CaScAuTe3 (P21/m)

The starting structure is a calculated one from the Open Quantum Materials Database.

How was it computed?
We optimised the atoms and lattice with plane-wave PBEsol in our DFT code, keeping the symmetry. We then ran the hybrid HSE06 (VASP) and the hybrid HISS (our DFT code) on the result. For comparison we relaxed it with the machine-learned potential PET-MAD-S 1.6.

Computing times, on virtual CPUs of a shared AMD EPYC server
Method | k-points | One run
PBEsol (our DFT code) | 3×6×3 | 54 s on 1 CPU
r2SCAN (VASP) | 3×6×3 | not given
r2SCAN-L (VASP) | 3×6×3 | not given
HISS (our DFT code) | 2×4×2 | 1.7 min on 2 CPUs
HSE06 (VASP) | 2×4×2 | not given
PET-MAD-S 1.6 | n/a | under 1 s on 1 CPU
One run is the wall time to compute the 12-atom cell from scratch, at fixed geometry with those k-points, plus any analysis of its bands, orbitals and charges, which differs between methods. Semilocal runs correct the energies, forces and stresses of HISS (our DFT code) and HSE06 (VASP) for a coarse k-mesh, and a single run's time leaves them out.

Spin-orbit coupling is left out of the properties listed below, though the crystal holds Te. HISS is a doubly range-separated hybrid on PBE, with exact exchange only at middle range. The HSE06 k-mesh is coarse, which can put its gap about 0.1 eV off.

Where are the atoms?
{"space_group": "P21/m (No. 11)", "abc_angstrom": [7.973, 4.116, 9.878], "angles": [90, 103.42, 90], "sites": [["Ca", "2e", 0.2122, 0.75, 0.2786], ["Sc", "2e", 0.3191, 0.25, 0.8239], ["Te", "2e", 0.9237, 0.25, 0.1405], ["Te", "2e", 0.417, 0.25, 0.1343], ["Te", "2e", 0.3088, 0.25, 0.5298], ["Au", "2e", 0.0974, 0.75, 0.5867]]}

What does the calculation predict?
Property | Method and value
Band gap (eV) | PBEsol gives 0.00, HSE06 gives 0.37, HISS gives 0.55
Formation energy (eV/atom) | PBEsol gives −1.071, PET-MAD-S 1.6 gives −1.230
Volume per atom (Å³) | PBEsol gives 26.28, PET-MAD-S 1.6 gives 27.98
Bulk modulus (GPa) | PBEsol gives 44, PET-MAD-S 1.6 gives 43
Harmonic-mean electron mass (m_e) | HISS gives 0.397
Harmonic-mean hole mass (m_e) | HISS gives 0.21

It has no band gap in PBEsol.

What is known of its stability?
At 0 K, PBEsol finds no imaginary vibration at the zone centre.